Computed properties of Li2GeTe3 (Cm)

This crystal was built from Cu2SiTe3 (Imm2) by replacing Cu by Li, then replacing Si by Ge, then rearranging the Ge and Li atoms into a pattern of space group Cm.

Method
Structure relaxed by PBEsol in the program GPAW. Also run on that structure: the hybrid HSE06 (our DFT code). Relaxed separately: r2SCAN (our DFT code).

Computing times, on virtual CPUs of a shared AMD EPYC server
Method | k-points | One run
PBEsol (GPAW) | 4×4×4 | not given
r2SCAN (our DFT code) | 4×4×4 | 62 s on 1 CPU
HSE06 (our DFT code) | 3×3×3 | 96 s on 2 CPUs
HSE12 (our DFT code) | 3×3×3 | 1.8 min on 2 CPUs
One run is the wall time to compute the 12-atom cell from scratch, at fixed geometry with those k-points, plus any analysis of its bands, orbitals and charges, which differs between methods. Semilocal runs correct the energies, forces and stresses of HSE06 (our DFT code) and HSE12 (our DFT code) for a coarse k-mesh, and a single run's time leaves them out.

An atom moved by 1.5 Å as the cell relaxed, so its bonds may not be those that it was built with. A machine-learned potential finds that this structure, once disturbed, distorts and gains at least 19 meV per atom. Spin-orbit coupling is left out of the properties listed below, though the crystal holds Te. The HSE06 k-mesh is coarse, which can put its gap about 0.1 eV off.

Properties
Property | PBEsol | HSE06 | r2SCAN
Band gap (eV) | 0.38 | 0.81 | 0.66
Formation energy (eV/atom) | −0.427 | n/a | −0.523
Volume per atom (Å³) | 26.38 | n/a | 29.19
Harmonic-mean electron mass (m_e) | 0.180 | 0.204 | n/a

In PBEsol the gap is indirect; the valence edge is mainly Te p; the conduction edge is mainly Te p. The machine-learned potential MACE-MPA-0 has no result, as it relaxes the crystal to another structure.

Stability
At 0 K, r2SCAN finds it unstable, with imaginary vibration at the zone centre (down to 26i cm⁻¹). In PBEsol another ordering, of space group Cc, lies 46 meV/atom lower.

Structure
data_Li2GeTe3
_symmetry_space_group_name_H-M 'Cm'
_symmetry_Int_Tables_number 8
_cell_length_a 6.793
_cell_length_b 12.583
_cell_length_c 7.967
_cell_angle_alpha 90
_cell_angle_beta 111.61
_cell_angle_gamma 90
loop_
_atom_site_label
_atom_site_fract_x
_atom_site_fract_y
_atom_site_fract_z
Li1 0.1552 0 0.0999
Li2 0.6961 0 0.5947
Ge1 0.0248 0.1816 0.5097
Li3 0.3946 0.1316 0.8531
Te1 0.7134 0 0.0607
Te2 0.2245 0 0.4782
Te3 0.4738 0.3403 0.8225
Te4 0.113 0.3384 0.2971